Relaxed structures: BiSb3S2Se2Te2

A uniaxial stress strained BiSb3S2Se2Te2 along [100]. Positive strain is tensile. Indices refer to the conventional cell of the ordered crystal (Pm). The atoms and the rest of the lattice relaxed, so that the only stress is the imposed one.

BiSb3S2Se2Te2 (Pm), -1.2% uniaxial strain along [100], relaxed in HSE06+D3 (VASP):
{"group": "Pm", "cell": {"a": 6.974, "b": 4.079, "c": 10.472, "beta": 104.74}, "sites": [["Bi", "1b", 0.338, 0.5, 0.8143], ["S", "1a", 0.0356, 0, 0.3166], ["S", "1b", 0.9509, 0.5, 0.6824], ["Sb", "1a", 0.6693, 0, 0.1874], ["Sb", "1a", 0.8499, 0, 0.8158], ["Sb", "1b", 0.1486, 0.5, 0.1833], ["Se", "1a", 0.247, 0, 0.0085], ["Se", "1b", 0.7527, 0.5, 0.9976], ["Te", "1a", 0.4451, 0, 0.6341], ["Te", "1b", 0.5629, 0.5, 0.36]]}

BiSb3S2Se2Te2 (Pm), -1.2% uniaxial strain along [100], relaxed in rev-vdW-DF2 (VASP):
{"group": "Pm", "cell": {"a": 7.034, "b": 4.122, "c": 10.324, "beta": 104.71}, "sites": [["Bi", "1b", 0.338, 0.5, 0.8133], ["S", "1a", 0.0365, 0, 0.3286], ["S", "1b", 0.9514, 0.5, 0.6707], ["Sb", "1a", 0.6667, 0, 0.1869], ["Sb", "1a", 0.8481, 0, 0.8083], ["Sb", "1b", 0.151, 0.5, 0.1924], ["Se", "1a", 0.2482, 0, 0.0103], ["Se", "1b", 0.753, 0.5, 0.9956], ["Te", "1a", 0.4409, 0, 0.6251], ["Te", "1b", 0.5663, 0.5, 0.3688]]}

BiSb3S2Se2Te2 (Pm), -1.2% uniaxial strain along [100], relaxed in r2SCAN+D3(BJ) (VASP):
{"group": "Pm", "cell": {"a": 6.987, "b": 4.095, "c": 10.462, "beta": 104.78}, "sites": [["Bi", "1b", 0.3378, 0.5, 0.8153], ["S", "1a", 0.0368, 0, 0.3199], ["S", "1b", 0.9499, 0.5, 0.6791], ["Sb", "1a", 0.6687, 0, 0.1859], ["Sb", "1a", 0.8482, 0, 0.8133], ["Sb", "1b", 0.1508, 0.5, 0.1864], ["Se", "1a", 0.2477, 0, 0.0092], ["Se", "1b", 0.7527, 0.5, 0.9968], ["Te", "1a", 0.4419, 0, 0.6324], ["Te", "1b", 0.5655, 0.5, 0.3617]]}

BiSb3S2Se2Te2 (Pm), -2.4% uniaxial strain along [100], relaxed in HSE06+D3 (VASP):
{"group": "Pm", "cell": {"a": 6.89, "b": 4.09, "c": 10.498, "beta": 104.25}, "sites": [["Bi", "1b", 0.3375, 0.5, 0.815], ["S", "1a", 0.0379, 0, 0.3166], ["S", "1b", 0.9489, 0.5, 0.6824], ["Sb", "1a", 0.6694, 0, 0.1866], ["Sb", "1a", 0.8476, 0, 0.8153], ["Sb", "1b", 0.1509, 0.5, 0.1839], ["Se", "1a", 0.2479, 0, 0.0082], ["Se", "1b", 0.7524, 0.5, 0.998], ["Te", "1a", 0.4439, 0, 0.6341], ["Te", "1b", 0.5637, 0.5, 0.3599]]}

BiSb3S2Se2Te2 (Pm), -2.4% uniaxial strain along [100], relaxed in rev-vdW-DF2 (VASP):
{"group": "Pm", "cell": {"a": 6.949, "b": 4.133, "c": 10.351, "beta": 104.17}, "sites": [["Bi", "1b", 0.3379, 0.5, 0.8138], ["S", "1a", 0.0379, 0, 0.3285], ["S", "1b", 0.9502, 0.5, 0.6707], ["Sb", "1a", 0.6666, 0, 0.1864], ["Sb", "1a", 0.8465, 0, 0.808], ["Sb", "1b", 0.1525, 0.5, 0.1927], ["Se", "1a", 0.2483, 0, 0.01], ["Se", "1b", 0.7532, 0.5, 0.996], ["Te", "1a", 0.4398, 0, 0.6251], ["Te", "1b", 0.5671, 0.5, 0.3688]]}

BiSb3S2Se2Te2 (Pm), -2.4% uniaxial strain along [100], relaxed in r2SCAN+D3(BJ) (VASP):
{"group": "Pm", "cell": {"a": 6.903, "b": 4.107, "c": 10.485, "beta": 104.25}, "sites": [["Bi", "1b", 0.3373, 0.5, 0.8158], ["S", "1a", 0.0387, 0, 0.32], ["S", "1b", 0.9484, 0.5, 0.6789], ["Sb", "1a", 0.6687, 0, 0.1853], ["Sb", "1a", 0.8463, 0, 0.8129], ["Sb", "1b", 0.1526, 0.5, 0.1869], ["Se", "1a", 0.2482, 0, 0.009], ["Se", "1b", 0.7527, 0.5, 0.9972], ["Te", "1a", 0.4409, 0, 0.6324], ["Te", "1b", 0.5662, 0.5, 0.3617]]}

BiSb3S2Se2Te2 (Pm), -3.6% uniaxial strain along [100], relaxed in HSE06+D3 (VASP):
{"group": "Pm", "cell": {"a": 6.805, "b": 4.104, "c": 10.519, "beta": 103.69}, "sites": [["Bi", "1b", 0.3369, 0.5, 0.8153], ["S", "1a", 0.0399, 0, 0.3166], ["S", "1b", 0.9473, 0.5, 0.6824], ["Sb", "1a", 0.6696, 0, 0.1862], ["Sb", "1a", 0.8457, 0, 0.8151], ["Sb", "1b", 0.1528, 0.5, 0.1842], ["Se", "1a", 0.2483, 0, 0.0078], ["Se", "1b", 0.7523, 0.5, 0.9985], ["Te", "1a", 0.4428, 0, 0.634], ["Te", "1b", 0.5644, 0.5, 0.36]]}

BiSb3S2Se2Te2 (Pm), -3.6% uniaxial strain along [100], relaxed in rev-vdW-DF2 (VASP):
{"group": "Pm", "cell": {"a": 6.863, "b": 4.148, "c": 10.367, "beta": 103.53}, "sites": [["Bi", "1b", 0.3381, 0.5, 0.8145], ["S", "1a", 0.0387, 0, 0.3287], ["S", "1b", 0.9496, 0.5, 0.6705], ["Sb", "1a", 0.6662, 0, 0.1857], ["Sb", "1a", 0.8451, 0, 0.8073], ["Sb", "1b", 0.1537, 0.5, 0.1933], ["Se", "1a", 0.2482, 0, 0.0098], ["Se", "1b", 0.7537, 0.5, 0.9962], ["Te", "1a", 0.439, 0, 0.6252], ["Te", "1b", 0.5677, 0.5, 0.3688]]}

BiSb3S2Se2Te2 (Pm), -3.6% uniaxial strain along [100], relaxed in r2SCAN+D3(BJ) (VASP):
{"group": "Pm", "cell": {"a": 6.818, "b": 4.122, "c": 10.501, "beta": 103.66}, "sites": [["Bi", "1b", 0.337, 0.5, 0.8161], ["S", "1a", 0.0401, 0, 0.3201], ["S", "1b", 0.9472, 0.5, 0.6788], ["Sb", "1a", 0.6688, 0, 0.1849], ["Sb", "1a", 0.8448, 0, 0.8125], ["Sb", "1b", 0.154, 0.5, 0.1873], ["Se", "1a", 0.2485, 0, 0.0087], ["Se", "1b", 0.7528, 0.5, 0.9975], ["Te", "1a", 0.4401, 0, 0.6323], ["Te", "1b", 0.5667, 0.5, 0.3618]]}

BiSb3S2Se2Te2 (Pm), -3.6% uniaxial strain along [100], other dimensions held, relaxed in HSE06+D3 (VASP):
{"group": "Pm", "cell": {"a": 6.805, "b": 4.068, "c": 10.419, "beta": 104.61}, "sites": [["Bi", "1b", 0.3352, 0.5, 0.8145], ["S", "1a", 0.0448, 0, 0.3215], ["S", "1b", 0.9424, 0.5, 0.6775], ["Sb", "1a", 0.6711, 0, 0.1869], ["Sb", "1a", 0.8422, 0, 0.8116], ["Sb", "1b", 0.1563, 0.5, 0.1878], ["Se", "1a", 0.2487, 0, 0.0087], ["Se", "1b", 0.7524, 0.5, 0.9978], ["Te", "1a", 0.436, 0, 0.6292], ["Te", "1b", 0.5709, 0.5, 0.3644]]}

BiSb3S2Se2Te2 (Pm), -3.6% uniaxial strain along [100], other dimensions held, relaxed in rev-vdW-DF2 (VASP):
{"group": "Pm", "cell": {"a": 6.863, "b": 4.111, "c": 10.266, "beta": 104.69}, "sites": [["Bi", "1b", 0.3362, 0.5, 0.8135], ["S", "1a", 0.0442, 0, 0.3337], ["S", "1b", 0.9442, 0.5, 0.6659], ["Sb", "1a", 0.6677, 0, 0.1863], ["Sb", "1a", 0.8417, 0, 0.8044], ["Sb", "1b", 0.1572, 0.5, 0.1967], ["Se", "1a", 0.2483, 0, 0.0107], ["Se", "1b", 0.754, 0.5, 0.9955], ["Te", "1a", 0.4317, 0, 0.6205], ["Te", "1b", 0.5749, 0.5, 0.3728]]}

BiSb3S2Se2Te2 (Pm), -3.6% uniaxial strain along [100], other dimensions held, relaxed in r2SCAN+D3(BJ) (VASP):
{"group": "Pm", "cell": {"a": 6.818, "b": 4.084, "c": 10.407, "beta": 104.73}, "sites": [["Bi", "1b", 0.335, 0.5, 0.8152], ["S", "1a", 0.0457, 0, 0.3248], ["S", "1b", 0.9418, 0.5, 0.6743], ["Sb", "1a", 0.6702, 0, 0.1853], ["Sb", "1a", 0.841, 0, 0.8094], ["Sb", "1b", 0.1578, 0.5, 0.1909], ["Se", "1a", 0.2488, 0, 0.0096], ["Se", "1b", 0.7529, 0.5, 0.9968], ["Te", "1a", 0.4327, 0, 0.6277], ["Te", "1b", 0.574, 0.5, 0.3658]]}
